Computed properties of MoWO3 (R3c)

MoWO3 was built from Mo2O3 (R-3c) by replacing 50% of the Mo by W in an ordered pattern.

VASP relaxed the cell in r2SCAN, with PBE PAW potentials (O, Mo_sv, W_sv), a 520 eV cutoff, Gaussian smearing of 0.1 eV. That geometry also served for the hybrid HSE06 (VASP).

Computing times, on virtual CPUs of a shared Intel Xeon server
Method | k-points | One run
r2SCAN (VASP) | 8×8×8 | not given
r2SCAN (GPAW) | 8×8×8 | 6 min on 8 CPUs
TM (VASP) | 8×8×8 | not given
HSE06 (VASP) | 8×8×8 | not given
PBEsol+DMFT (w2dynamics) | 10×10×10 | not given
One run is the wall time to compute the 10-atom cell from scratch, at fixed geometry with those k-points, plus any analysis of its bands, orbitals and charges, which differs between methods. HSE06 (VASP) takes its exact exchange from every second k-point along each axis. DMFT's k-points and times are for primitive cells, which can have fewer atoms, and one run covers its bands and all the iterations of its loop.

HSE06 tends to make a metal's bands too wide and its moments too large, so a GGA is often nearer to measurement. The density of states is a broadened average over interpolated bands, and can be 20% or more from the value at the Fermi level itself.

The crystal is trigonal (R3c). Its primitive cell in POSCAR format:
MoWO3
1.0
4.6349 0 0
2.3175 0 -4.014
-2.3175 5.6891 1.338
O W Mo
6 2 2
Direct
0.079 0.4154 0.2497
0.9154 0.579 0.7497
0.7552 0.079 0.2497
0.2552 0.9154 0.7497
0.4154 0.7552 0.2497
0.579 0.2552 0.7497
0.6634 0.6634 0.9903
0.1634 0.1634 0.4903
0.3369 0.3369 0.0107
0.8369 0.8369 0.5107

Formation energy (eV/atom): r2SCAN gives −1.797
Volume per atom (Å³): r2SCAN gives 10.58
Density of states within 0.4 eV of E_F (states/eV per atom): r2SCAN gives 0.13, HSE06 gives 0.09

It has no band gap in r2SCAN, and the states at the Fermi level are mainly Mo d and W d. It has none in HSE06 either. The machine-learned potential MACE-MPA-0 has no result, as it relaxes the crystal to another structure. Dynamical mean-field theory (PBEsol+DMFT in w2dynamics; U = 3.7 eV and J = 0.53 eV on Mo d; a static U of 8 eV on O p) describes the paramagnet at 600 K. Such results depend on U and J, and some true Mott insulators stay metals. The paramagnet is a Fermi liquid. It has a mass enhancement of 1.1 and no large unscreened d moment.

Its r2SCAN energy of mixing from Mo2O3 and W2O3 in the R-3c structure is −11 meV/atom.